Relaxed structures: HfZrO4

In HfZrO4, every Hf atom was replaced by Ti or Ge. Each began in the structure of HfZrO4, and the atoms and the lattice relaxed within its symmetry.

TiZrO4 (Pc), relaxed in PBEsol (VASP):
{"group": "Pc", "cell": {"a": 4.951, "b": 4.956, "c": 5.341, "beta": 96.43}, "sites": [["O", "2a", 0.0481, 0.4547, 0.3903], ["O", "2a", 0.4326, 0.0596, 0.4053], ["O", "2a", 0.5551, 0.4503, 0.0484], ["O", "2a", 0.9204, 0.0456, 0.6373], ["Ti", "2a", 0.7543, 0.2215, 0.3024], ["Zr", "2a", 0.2894, 0.2833, 0.7162]]}

GeZrO4 (Pc), held on the lattice of HfZrO4, relaxed in PBEsol (VASP):
{"group": "Pc", "cell": {"a": 5.105, "b": 5.187, "c": 5.269, "beta": 99.59}, "sites": [["Ge", "2a", 0.7573, 0.2032, 0.3037], ["O", "2a", 0.0455, 0.4305, 0.3765], ["O", "2a", 0.4475, 0.063, 0.3994], ["O", "2a", 0.5399, 0.4299, 0.0715], ["O", "2a", 0.9207, 0.0512, 0.6301], ["Zr", "2a", 0.289, 0.2841, 0.7188]]}
